In3Al3AsP5 (Cm)

In3Al3AsP5 was derived from InAlAs2 (Cm; itself made from AlAs by substitution) by replacing 83.3% of the As by P in an ordered pattern.

r2SCAN: meta-GGA DFT (VASP), gave the structure
G0W0@PBE: many-body GW (VASP), at the r2SCAN geometry
PBEsol: plane-wave DFT (VASP), relaxed for itself

Computing times, on virtual CPUs of a shared AMD EPYC server
Method | k-points | One run
r2SCAN (VASP) | 7×4×3 | not given
r2SCAN (GPAW) | 7×4×3 | 14 min on 8 CPUs
PBEsol (VASP) | 7×4×3 | not given
r2SCAN+D3(BJ) (GPAW) | 7×4×3 | 13 min on 8 CPUs
HSE06@PBE (GPAW) | 4×2×2 | 5.4 min on 2 CPUs
G0W0@PBE (VASP) | 3×2×1 | not given
One run is the wall time to compute the 12-atom cell from scratch, at fixed geometry with those k-points, plus any analysis of its bands, orbitals and charges, which differs between methods.

The G0W0@PBE gap is rough, as its k-mesh is coarse. The formation energy's elemental references include orthorhombic P.

The crystal is monoclinic (Cm). Its primitive cell in extended XYZ format, in Å:
12
Lattice="0 -4.0328 0 -0.0064 0 6.6295 -10.4807 2.0164 0.0102" pbc="T T T"
Al -9.266 0 3.301
Al -4.662 0 6.611
Al -5.856 -2.016 3.401
P -8.16 -2.016 4.041
P -9.317 0 0.936
P -4.8 0 4.221
P -1.032 -2.016 4.067
P -2.453 0 0.757
As -5.689 -2.016 0.923
In -8.138 -2.016 6.612
In -1.178 -2.016 6.6
In -2.377 0 3.3

Band gap (eV): r2SCAN gives 1.90, G0W0@PBE gives 2.18, PBEsol gives 1.45
Formation energy (eV/atom): r2SCAN gives −0.527, PBEsol gives −0.356
Volume per atom (Å³): r2SCAN gives 23.35, PBEsol gives 23.18
Harmonic-mean hole mass (m_e): r2SCAN gives 0.34, PBEsol gives 0.29

In r2SCAN the gap is nearly direct; the valence edge is mainly P p. The tight-binding model GFN1-xTB has no result, as it failed a test of convergence.

At 0 K, the machine-learned potential PET-OMAD-S finds no imaginary vibration in a supercell of 48 atoms. Its r2SCAN energy of mixing from InAlAs2 and InAlP2 in the Cm structure is +3 meV/atom.